BaNi4Cu5Ge4 (I4/mcm)

The starting structure is that of BaCu9Ge4 (I4/mcm), with the Cu on one of its sites replaced by Ni.

Method
VASP relaxed the atoms and the lattice in PBE, with PBE PAW potentials (Ni_pv, Cu, Ge_d, Ba_sv_GW), a 520 eV cutoff, Gaussian smearing of 0.1 eV and 5×5×5 k-points along the computed cell's own vectors. The spins are collinear and spin–orbit coupling is left out, so no moment has an orbital part. An atom's moment is the part within a sphere round it, so the atoms' moments needn't add up to the cell's.

Computing times, on virtual CPUs of a shared server
Method | k-points | Work | Runs | Total CPU time
PBE (VASP) | 5×5×5 | 1 cell of 28 atoms, relaxed | 4 | 6.9 h
A total includes any relaxation, mostly from another method's geometry, and further runs for band edges, spin states, other properties or references, whose cells and meshes can differ.

The PBE formation energy is against the pure elements, each relaxed by the same method, and has no fitted corrections. In a test on known compounds, such values lay typically 0.05 eV per atom from measured enthalpies, and over 0.18 in one case of ten. It doesn't show whether the crystal is stable against other compounds.

Structure
The crystal is tetragonal (I4/mcm). Its 28-atom cell in JSON:
{"lattice_angstrom": [[-4.1231, 4.1231, 6.0287], [4.1231, -4.1231, 6.0287], [4.1231, 4.1231, -6.0287]], "species": ["Ni", "Ni", "Ni", "Ni", "Ni", "Ni", "Ni", "Ni", "Cu", "Cu", "Cu", "Cu", "Cu", "Cu", "Cu", "Cu", "Cu", "Cu", "Ge", "Ge", "Ge", "Ge", "Ge", "Ge", "Ge", "Ge", "Ba", "Ba"], "fractional": [[0.4398, 0.2926, 0.7324], [0.7926, 0.9398, 0.7324], [0.5602, 0.7074, 0.2676], [0.7074, 0.4398, 0.1473], [0.2926, 0.5602, 0.8527], [0.9398, 0.2074, 0.1473], [0.0602, 0.7926, 0.8527], [0.2074, 0.0602, 0.2676], [0.0642, 0.5642, 0.2675], [0.7033, 0.2033, 0.2675], [0.9358, 0.4358, 0.7325], [0.4358, 0.7033, 0.5], [0.2033, 0.9358, 0.5], [0.5642, 0.2967, 0.5], [0.7967, 0.0642, 0.5], [0.2967, 0.7967, 0.7325], [0.0, 0.5, 0.5], [0.5, 0.0, 0.5], [0.7964, 0.2964, 0.8657], [0.5692, 0.0692, 0.8657], [0.2036, 0.7036, 0.1343], [0.7036, 0.5692, 0.5], [0.0692, 0.2036, 0.5], [0.2964, 0.4308, 0.5], [0.9308, 0.7964, 0.5], [0.4308, 0.9308, 0.1343], [0.25, 0.25, 0.0], [0.75, 0.75, 0.0]]}

Spin moments in μB, in the same order of atoms:
PBE: 0.00 0.00 0.00 0.00 0.00 0.00 0.00 0.00 0.00 0.00 0.00 0.00 0.00 0.00 0.00 0.00 0.00 0.00 0.00 0.00 0.00 0.00 0.00 0.00 0.00 0.00 0.00 0.00

Results
Net spin moment of the 28-atom cell: PBE gives 0.00 μB
Formation energy: PBE gives −0.199 eV/atom
Volume: PBE gives 14.64 Å³ per atom

In PBE the state given has no atom with a moment of 0.1 μB or more, and no gap or one of under 0.1 eV. Its spins started with sizes of 1.5 μB on Ni. The crystal was first relaxed from a start with parallel spins, and two other patterns of signs were then tried at that geometry. Both ended with much the same moments as the first. An order that wasn't tried may lie lower. The relaxation kept the symmetry of the atoms and their starting spins. Any distortions of under 0.02 Å were then averaged out.